Gd2Zr2Co4Ge7 (I4/mmm)

The starting structure is that of Co4Zr4Ge7 (I4/mmm), with the Zr on one of its sites replaced by Gd.

VASP relaxed the atoms and the lattice in PBE+U, with PBE PAW potentials (Co, Ge_d, Zr_sv, Gd), a 520 eV cutoff, Gaussian smearing of 0.1 eV, U = 6 eV on Gd f and 5×5×5 k-points along the computed cell's own vectors. The spins are collinear and spin–orbit coupling is left out, so no moment has an orbital part. An atom's moment is the part within a sphere round it, so the atoms' moments needn't add up to the cell's. In a test, a search of spin orders like the one below ended with antiparallel spins for three in four known antiferromagnets, and with parallel ones for seven in eight ferromagnets.

Computing times, on virtual CPUs of a shared server
Method | k-points | Work | Runs | Total CPU time
PBE+U (VASP) | 5×5×5 | 1 cell of 30 atoms, relaxed | 4 | 59 h
A total includes any relaxation, mostly from another method's geometry, and further runs for band edges, spin states, other properties or references, whose cells and meshes can differ.

The PBE+U formation energy is against the pure elements, each relaxed by the same method, and has no fitted corrections. In a test on known compounds, such values lay typically 0.05 eV per atom from measured enthalpies, and over 0.18 in one case of ten. It doesn't show whether the crystal is stable against other compounds.

The crystal is tetragonal (I4/mmm). Its 30-atom cell in fractional coordinates:
a, b, c = 5.339, 9.949, 9.949 Å; α, β, γ = 94.13°, 105.56°, 74.44°
Co 0.397 0.5 0.794
Co 0.897 0.206 0.5
Co 0.603 0.794 0.5
Co 0.103 0.5 0.206
Co 0.603 0.5 0.206
Co 0.103 0.794 0.5
Co 0.397 0.206 0.5
Co 0.897 0.5 0.794
Ge 0.2891 0 0.5783
Ge 0.2891 0.4217 0
Ge 0.7109 0.5783 0
Ge 0.7109 0 0.4217
Ge 0 0.2951 0.2951
Ge 0.2951 0.7049 0.2951
Ge 0.7049 0.2951 0.7049
Ge 0 0.7049 0.7049
Ge 0.5 0.4087 0.4087
Ge 0.9087 0.5913 0.4087
Ge 0.0913 0.4087 0.5913
Ge 0.5 0.5913 0.5913
Ge 0.7632 0 0
Ge 0.2368 0 0
Zr 0.142 0 0.2839
Zr 0.142 0.7161 0
Zr 0.858 0.2839 0
Zr 0.858 0 0.7161
Gd 0.5 0.1973 0.1973
Gd 0.6973 0.8027 0.1973
Gd 0.3027 0.1973 0.8027
Gd 0.5 0.8027 0.8027

Spin moments in μB, in the same order of atoms:
PBE+U: 0.04 0.04 0.04 0.04 0.04 0.04 0.04 0.04 −0.01 −0.01 −0.01 −0.01 −0.01 −0.01 −0.01 −0.01 0.00 0.00 0.00 0.00 −0.02 −0.02 0.00 0.00 0.00 0.00 6.92 6.92 6.92 6.92

Net spin moment of the 30-atom cell: PBE+U gives 29.19 μB
Formation energy: PBE+U gives −0.558 eV/atom
Volume: PBE+U gives 16.35 Å³ per atom

In PBE+U the state given has parallel spins, and no gap or one of under 0.1 eV. Its spins started with sizes of 2.5 μB on Co and 7 μB on Gd. The crystal was first relaxed from a start with the spin of Gd opposed to those of the 3d metals, and two other patterns of signs were then tried at that geometry. The first state is the one given. The nearest other had antiparallel spins that cancel, and lay 1 meV per atom of Gd above it. So small a difference leaves the true order open. The relaxation kept the symmetry of the atoms and their starting spins. Any distortions of under 0.02 Å were then averaged out.